Relaxed structures: KYF4

Films of KYF4 with (11-20) faces were cut to different thicknesses. Each has the bulk's composition, and bare surfaces. Indices refer to the conventional cell of the ordered crystal (R-3m). The in-plane lattice was held at the bulk's, and all atoms relaxed.

The (11-20) surface of KYF4 (R-3m), 4.0 Å film, relaxed in PBEsol (Quantum ESPRESSO):
12
Lattice="7.2797 -0.0011 0 -2.1536 6.5129 0 0 0 14.9806" pbc="T T F"
F 6.693 1.304 6.208
F -1.567 5.208 6.208
K 3.64 -0.001 6.431
F 4.237 2.544 6.804
F 0.889 3.968 6.804
Y -1.077 3.256 7.117
Y 0 0 7.864
F 1.966 0.712 8.176
F 3.16 5.8 8.176
K 2.563 3.256 8.55
F -0.49 1.952 8.773
F 5.616 4.56 8.773

The (11-20) surface of KYF4 (R-3m), 5.9 Å film, relaxed in PBEsol (Quantum ESPRESSO):
18
Lattice="7.2797 -0.0011 0 -2.1536 6.5129 0 0 0 16.9613" pbc="T T F"
F 4.366 2.628 5.85
F 0.76 3.884 5.85
K 3.64 -0.001 6.388
Y -1.077 3.256 6.62
F 6.445 1.085 6.759
F -1.318 5.426 6.759
Y 0 0 8.481
F 2.069 0.721 8.481
F 0.094 2.81 8.481
K 2.563 3.256 8.481
F 5.032 3.701 8.481
F 3.057 5.791 8.481
F 6.445 1.085 10.202
F -1.318 5.426 10.202
Y -1.077 3.256 10.341
K 3.64 -0.001 10.573
F 4.366 2.628 11.111
F 0.76 3.884 11.111

The (11-20) surface of KYF4 (R-3m), 7.9 Å film, relaxed in PBEsol (Quantum ESPRESSO):
24
Lattice="7.2797 -0.0011 0 -2.1536 6.5129 0 0 0 18.9419" pbc="T T F"
F 4.262 2.622 6.298
F 0.864 3.889 6.298
K 3.64 -0.001 6.366
F 6.561 1.117 6.512
F -1.435 5.394 6.512
Y -1.077 3.256 6.822
Y 0 0 8.28
F 2.055 0.656 8.303
F 3.072 5.855 8.303
K 2.563 3.256 8.367
F -0.13 2.408 8.632
F 5.257 4.103 8.632
F 6.333 0.847 10.31
F -1.207 5.665 10.31
K 3.64 -0.001 10.575
F 4.148 2.599 10.639
F 0.978 3.913 10.639
Y -1.077 3.256 10.662
Y 0 0 12.12
F -0.358 2.138 12.429
F 5.484 4.374 12.429
F 1.941 0.633 12.644
K 2.563 3.256 12.576
F 3.185 5.879 12.644
